Relaxed structures: CuNO3

In CuNO3, one N atom in 8 was replaced by Si or P. All runs used one cell of 40 atoms, in which the atoms and the lattice relaxed.

CuNO3 (R-3c), relaxed in r2SCAN (VASP):
{"group": "R-3c", "cell": {"a": 4.685, "c": 15.602}, "sites": [["Cu", "6b", 0, 0, 0], ["N", "6a", 0, 0, 0.25], ["O", "18e", 0, 0.273, 0.75]]}

CuNO3 (R-3c), relaxed in N12 (VASP):
{"group": "R-3c", "cell": {"a": 4.704, "c": 15.627}, "sites": [["Cu", "6b", 0, 0, 0], ["N", "6a", 0, 0, 0.25], ["O", "18e", 0, 0.2687, 0.75]]}

Si substituting for N in CuNO3 (R-3c), 1 in 8, spin-polarized, relaxed in r2SCAN (VASP):
{"group": "R3", "cell": {"a": 9.481, "c": 15.48}, "sites": [["Cu", "3a", 0, 0, 0.5006], ["Cu", "3a", 0, 0, 0.9991], ["Cu", "9b", 0.0059, 0.5073, 0.0019], ["Cu", "9b", 0.1646, 0.8262, 0.8313], ["N", "3a", 0, 0, 0.2502], ["N", "9b", 0.0002, 0.4893, 0.7501], ["N", "9b", 0.1636, 0.8302, 0.5834], ["O", "9b", 0.0002, 0.3541, 0.7499], ["O", "9b", 0.0003, 0.136, 0.2502], ["O", "9b", 0.0289, 0.6955, 0.5834], ["O", "9b", 0.0346, 0.1989, 0.5818], ["O", "9b", 0.044, 0.846, 0.0834], ["O", "9b", 0.1661, 0.1658, 0.7498], ["O", "9b", 0.1691, 0.4679, 0.5849], ["O", "9b", 0.1793, 0.7109, 0.0835], ["Si", "3a", 0, 0, 0.7497]]}

Si substituting for N in CuNO3 (R-3c), 1 in 8, spin-polarized, relaxed in PBEsol (VASP):
{"group": "R3", "cell": {"a": 9.444, "c": 15.39}, "sites": [["Cu", "3a", 0, 0, 0.5004], ["Cu", "3a", 0, 0, 0.9985], ["Cu", "9b", 0.0058, 0.5065, 0.0011], ["Cu", "9b", 0.1659, 0.8269, 0.8311], ["N", "3a", 0, 0, 0.2494], ["N", "9b", 0, 0.5037, 0.2494], ["N", "9b", 0, 0.4896, 0.7494], ["O", "9b", 0, 0.6391, 0.2494], ["O", "9b", 0, 0.1365, 0.2494], ["O", "9b", 0, 0.3536, 0.7494], ["O", "9b", 0.0344, 0.1981, 0.5813], ["O", "9b", 0.043, 0.8456, 0.0826], ["O", "9b", 0.1655, 0.6667, 0.4161], ["O", "9b", 0.1696, 0.4686, 0.5842], ["O", "9b", 0.179, 0.7097, 0.083], ["Si", "3a", 0, 0, 0.7494]]}

P substituting for N in CuNO3 (R-3c), 1 in 8, relaxed in r2SCAN (VASP):
{"group": "R32", "cell": {"a": 9.474, "c": 15.593}, "sites": [["Cu", "6c", 0, 0, 0.2511], ["Cu", "18f", 0.014, 0.5092, 0.7494], ["N", "3a", 0, 0, 0], ["N", "9d", 0, 0.5017, 0], ["N", "9e", 0, 0.4939, 0.5], ["O", "9d", 0, 0.1358, 0], ["O", "9d", 0, 0.6365, 0], ["O", "9e", 0, 0.3587, 0.5], ["O", "9e", 0, 0.8434, 0.5], ["O", "18f", 0.0329, 0.1983, 0.3337], ["O", "18f", 0.0383, 0.8403, 0.8329], ["P", "3b", 0, 0, 0.5]]}

P substituting for N in CuNO3 (R-3c), 1 in 8, relaxed in PBEsol (VASP):
{"group": "R32", "cell": {"a": 9.433, "c": 15.49}, "sites": [["Cu", "6c", 0, 0, 0.2512], ["Cu", "18f", 0.0132, 0.5076, 0.7495], ["N", "3a", 0, 0, 0], ["N", "9d", 0, 0.5028, 0], ["N", "9e", 0, 0.4943, 0.5], ["O", "9d", 0, 0.1366, 0], ["O", "9d", 0, 0.6384, 0], ["O", "9e", 0, 0.3582, 0.5], ["O", "9e", 0, 0.8409, 0.5], ["O", "18f", 0.0331, 0.1974, 0.3337], ["O", "18f", 0.0372, 0.84, 0.8328], ["P", "3b", 0, 0, 0.5]]}

P substituting for N in CuNO3 (R-3c), 1 in 8, relaxed in N12 (VASP):
{"group": "R32", "cell": {"a": 9.513, "c": 15.637}, "sites": [["Cu", "6c", 0, 0, 0.2513], ["Cu", "18f", 0.0137, 0.5087, 0.7497], ["N", "3a", 0, 0, 0], ["N", "9d", 0, 0.503, 0], ["N", "9e", 0, 0.4942, 0.5], ["O", "9d", 0, 0.1335, 0], ["O", "9d", 0, 0.6357, 0], ["O", "9e", 0, 0.3611, 0.5], ["O", "9e", 0, 0.8454, 0.5], ["O", "18f", 0.0365, 0.2005, 0.3337], ["O", "18f", 0.0401, 0.84, 0.8328], ["P", "3b", 0, 0, 0.5]]}
